Relaxed structures: NbS

In NbS, one Nb atom in 18 was replaced by Ag, In or Pb. All runs used one cell of 36 atoms, in which the atoms and the lattice relaxed.

NbS (P3m1), relaxed in HSEsol:
{"group": "P3m1", "cell": {"a": 3.248, "c": 3.272}, "sites": [["Nb", "1a", 0, 0, 0.0003], ["S", "1b", "1/3", "2/3", 0.4997]]}

Ag substituting for Nb in NbS (P3m1), 1 in 18, relaxed in r2SCAN:
{"group": "R3m", "cell": {"a": 9.929, "c": 20.007}, "sites": [["Ag", "3a", 0, 0, 0.3334], ["Nb", "3a", 0, 0, 0.0002], ["Nb", "3a", 0, 0, 0.1669], ["Nb", "3a", 0, 0, 0.5016], ["Nb", "3a", 0, 0, 0.6657], ["Nb", "3a", 0, 0, 0.8322], ["Nb", "18c", 0.0003, 0.331, 0.8333], ["Nb", "18c", 0.0074, 0.334, 0.6667], ["S", "9b", 0.2193, 0.4385, 0.9141], ["S", "9b", 0.2199, 0.1099, 0.9154], ["S", "9b", 0.2199, 0.4398, 0.087], ["S", "9b", 0.2211, 0.4423, 0.2504], ["S", "9b", 0.2215, 0.1107, 0.0843], ["S", "9b", 0.2222, 0.4443, 0.4154]]}

Ag substituting for Nb in NbS (P3m1), 1 in 18, relaxed in PBEsol:
{"group": "R3m", "cell": {"a": 9.815, "c": 19.849}, "sites": [["Ag", "3a", 0, 0, 0.6665], ["Nb", "3a", 0, 0, 0.1656], ["Nb", "3a", 0, 0, 0.3338], ["Nb", "3a", 0, 0, 0.5001], ["Nb", "3a", 0, 0, 0.835], ["Nb", "3a", 0, 0, 0.999], ["Nb", "18c", 0.0001, 0.3311, 0.1666], ["Nb", "18c", 0.0065, 0.3344, 0.0001], ["S", "9b", 0.2195, 0.439, 0.2476], ["S", "9b", 0.2199, 0.1099, 0.2489], ["S", "9b", 0.2202, 0.4405, 0.42], ["S", "9b", 0.2211, 0.4421, 0.5838], ["S", "9b", 0.2218, 0.1109, 0.4176], ["S", "9b", 0.2221, 0.4442, 0.7487]]}

Ag substituting for Nb in NbS (P3m1), 1 in 18, relaxed in HSE06:
{"group": "R3m", "cell": {"a": 9.841, "c": 19.888}, "sites": [["Ag", "3a", 0, 0, 0.3332], ["Nb", "3a", 0, 0, 0.0004], ["Nb", "3a", 0, 0, 0.1668], ["Nb", "3a", 0, 0, 0.5017], ["Nb", "3a", 0, 0, 0.6658], ["Nb", "3a", 0, 0, 0.832], ["Nb", "18c", 0.0001, 0.3307, 0.8333], ["Nb", "18c", 0.0077, 0.3343, 0.6668], ["S", "9b", 0.2192, 0.4384, 0.9139], ["S", "9b", 0.2195, 0.1098, 0.9154], ["S", "9b", 0.22, 0.4399, 0.0872], ["S", "9b", 0.2211, 0.4422, 0.2504], ["S", "9b", 0.2217, 0.1109, 0.0844], ["S", "9b", 0.2221, 0.4442, 0.4153]]}

Ag substituting for Nb in NbS (P3m1), 1 in 18, relaxed in HSEsol:
{"group": "R3m", "cell": {"a": 9.775, "c": 19.761}, "sites": [["Ag", "3a", 0, 0, 0.6665], ["Nb", "3a", 0, 0, 0.1655], ["Nb", "3a", 0, 0, 0.3335], ["Nb", "3a", 0, 0, 0.5004], ["Nb", "3a", 0, 0, 0.835], ["Nb", "3a", 0, 0, 0.9988], ["Nb", "18c", 0.0001, 0.3308, 0.1666], ["Nb", "18c", 0.0071, 0.3342, 0.0001], ["S", "9b", 0.2193, 0.4385, 0.2475], ["S", "9b", 0.2198, 0.1099, 0.2489], ["S", "9b", 0.2201, 0.4402, 0.4203], ["S", "9b", 0.221, 0.442, 0.5837], ["S", "9b", 0.2216, 0.1108, 0.4177], ["S", "9b", 0.2222, 0.4444, 0.7487]]}

In substituting for Nb in NbS (P3m1), 1 in 18, relaxed in r2SCAN:
{"group": "R3m", "cell": {"a": 9.933, "c": 20.136}, "sites": [["In", "3a", 0, 0, 0.3339], ["Nb", "3a", 0, 0, 0.0003], ["Nb", "3a", 0, 0, 0.165], ["Nb", "3a", 0, 0, 0.503], ["Nb", "3a", 0, 0, 0.6661], ["Nb", "3a", 0, 0, 0.8323], ["Nb", "18c", 0.0004, 0.3416, 0.3334], ["Nb", "18c", 0.0033, 0.3364, 0.4999], ["S", "9b", 0.2188, 0.4376, 0.9134], ["S", "9b", 0.2191, 0.4383, 0.0878], ["S", "9b", 0.2202, 0.1101, 0.9154], ["S", "9b", 0.2214, 0.1107, 0.7487], ["S", "9b", 0.2215, 0.4431, 0.2504], ["S", "9b", 0.222, 0.4441, 0.7509]]}

In substituting for Nb in NbS (P3m1), 1 in 18, relaxed in PBEsol:
{"group": "R3m", "cell": {"a": 9.821, "c": 19.977}, "sites": [["In", "3a", 0, 0, 0.3339], ["Nb", "3a", 0, 0, 0.0004], ["Nb", "3a", 0, 0, 0.1652], ["Nb", "3a", 0, 0, 0.5027], ["Nb", "3a", 0, 0, 0.6661], ["Nb", "3a", 0, 0, 0.8324], ["Nb", "18c", 0.0033, 0.3363, 0.4999], ["Nb", "18c", 0.0073, 0.3334, 0.6667], ["S", "9b", 0.2186, 0.4373, 0.9134], ["S", "9b", 0.219, 0.4379, 0.0877], ["S", "9b", 0.22, 0.11, 0.9155], ["S", "9b", 0.2214, 0.1107, 0.7487], ["S", "9b", 0.2215, 0.443, 0.2503], ["S", "9b", 0.222, 0.444, 0.751]]}

In substituting for Nb in NbS (P3m1), 1 in 18, relaxed in HSE06:
{"group": "R3m", "cell": {"a": 9.844, "c": 20.011}, "sites": [["In", "3a", 0, 0, 0.334], ["Nb", "3a", 0, 0, 0.0004], ["Nb", "3a", 0, 0, 0.165], ["Nb", "3a", 0, 0, 0.503], ["Nb", "3a", 0, 0, 0.6661], ["Nb", "3a", 0, 0, 0.8323], ["Nb", "18c", 0.0001, 0.3418, 0.3334], ["Nb", "18c", 0.0033, 0.3366, 0.4999], ["S", "9b", 0.2188, 0.4376, 0.9135], ["S", "9b", 0.2192, 0.4385, 0.0878], ["S", "9b", 0.2201, 0.11, 0.9152], ["S", "9b", 0.2213, 0.1107, 0.7486], ["S", "9b", 0.2215, 0.4429, 0.2503], ["S", "9b", 0.2219, 0.4438, 0.7511]]}

In substituting for Nb in NbS (P3m1), 1 in 18, relaxed in HSEsol:
{"group": "R3m", "cell": {"a": 9.779, "c": 19.867}, "sites": [["In", "3a", 0, 0, 0.3339], ["Nb", "3a", 0, 0, 0.0003], ["Nb", "3a", 0, 0, 0.1653], ["Nb", "3a", 0, 0, 0.5028], ["Nb", "3a", 0, 0, 0.666], ["Nb", "3a", 0, 0, 0.8323], ["Nb", "18c", 0.0002, 0.3413, 0.3334], ["Nb", "18c", 0.0032, 0.3362, 0.4999], ["S", "9b", 0.2188, 0.4376, 0.9138], ["S", "9b", 0.2193, 0.4387, 0.0875], ["S", "9b", 0.2202, 0.1101, 0.9153], ["S", "9b", 0.2214, 0.1107, 0.7487], ["S", "9b", 0.2214, 0.4429, 0.2503], ["S", "9b", 0.222, 0.4439, 0.7511]]}

Pb substituting for Nb in NbS (P3m1), 1 in 18, relaxed in r2SCAN:
{"group": "R3m", "cell": {"a": 9.985, "c": 20.184}, "sites": [["Nb", "3a", 0, 0, 0.0003], ["Nb", "3a", 0, 0, 0.1658], ["Nb", "3a", 0, 0, 0.5025], ["Nb", "3a", 0, 0, 0.6662], ["Nb", "3a", 0, 0, 0.8322], ["Nb", "18c", 0.0052, 0.3377, 0.4998], ["Nb", "18c", 0.0104, 0.3345, 0.6667], ["Pb", "3a", 0, 0, 0.3342], ["S", "9b", 0.2156, 0.4312, 0.9116], ["S", "9b", 0.2159, 0.4318, 0.0897], ["S", "9b", 0.2192, 0.1096, 0.9154], ["S", "9b", 0.2211, 0.1106, 0.7483], ["S", "9b", 0.2215, 0.4431, 0.2506], ["S", "9b", 0.2218, 0.1109, 0.0844]]}

Pb substituting for Nb in NbS (P3m1), 1 in 18, relaxed in PBEsol:
{"group": "R3m", "cell": {"a": 9.873, "c": 20.007}, "sites": [["Nb", "3a", 0, 0, 0.0006], ["Nb", "3a", 0, 0, 0.1661], ["Nb", "3a", 0, 0, 0.5021], ["Nb", "3a", 0, 0, 0.6661], ["Nb", "3a", 0, 0, 0.8323], ["Nb", "18c", 0.0052, 0.3376, 0.4998], ["Nb", "18c", 0.0098, 0.335, 0.6667], ["Pb", "3a", 0, 0, 0.3341], ["S", "9b", 0.2155, 0.431, 0.9119], ["S", "9b", 0.2157, 0.4314, 0.0893], ["S", "9b", 0.2191, 0.1095, 0.9156], ["S", "9b", 0.2212, 0.1106, 0.7482], ["S", "9b", 0.2215, 0.4429, 0.2504], ["S", "9b", 0.2219, 0.1109, 0.0846]]}

Pb substituting for Nb in NbS (P3m1), 1 in 18, relaxed in HSE06:
{"group": "R3m", "cell": {"a": 9.897, "c": 20.049}, "sites": [["Nb", "3a", 0, 0, 0.1655], ["Nb", "3a", 0, 0, 0.3336], ["Nb", "3a", 0, 0, 0.4993], ["Nb", "3a", 0, 0, 0.8356], ["Nb", "3a", 0, 0, 0.9994], ["Nb", "18c", 0.0055, 0.338, 0.8331], ["Nb", "18c", 0.0106, 0.3349, 0.0001], ["Pb", "3a", 0, 0, 0.6675], ["S", "9b", 0.2155, 0.4309, 0.245], ["S", "9b", 0.2159, 0.4318, 0.4229], ["S", "9b", 0.2189, 0.1095, 0.2487], ["S", "9b", 0.2209, 0.1105, 0.0814], ["S", "9b", 0.2214, 0.4429, 0.5838], ["S", "9b", 0.2219, 0.111, 0.4181]]}

Pb substituting for Nb in NbS (P3m1), 1 in 18, relaxed in HSEsol:
{"group": "R3m", "cell": {"a": 9.83, "c": 19.912}, "sites": [["Nb", "3a", 0, 0, 0.1655], ["Nb", "3a", 0, 0, 0.3336], ["Nb", "3a", 0, 0, 0.4995], ["Nb", "3a", 0, 0, 0.8354], ["Nb", "3a", 0, 0, 0.9994], ["Nb", "18c", 0.0052, 0.3377, 0.8331], ["Nb", "18c", 0.0098, 0.335, 0.0001], ["Pb", "3a", 0, 0, 0.6674], ["S", "9b", 0.2155, 0.431, 0.2452], ["S", "9b", 0.2159, 0.4318, 0.4227], ["S", "9b", 0.2191, 0.1095, 0.2489], ["S", "9b", 0.2211, 0.1105, 0.0815], ["S", "9b", 0.2214, 0.4429, 0.5838], ["S", "9b", 0.222, 0.111, 0.418]]}
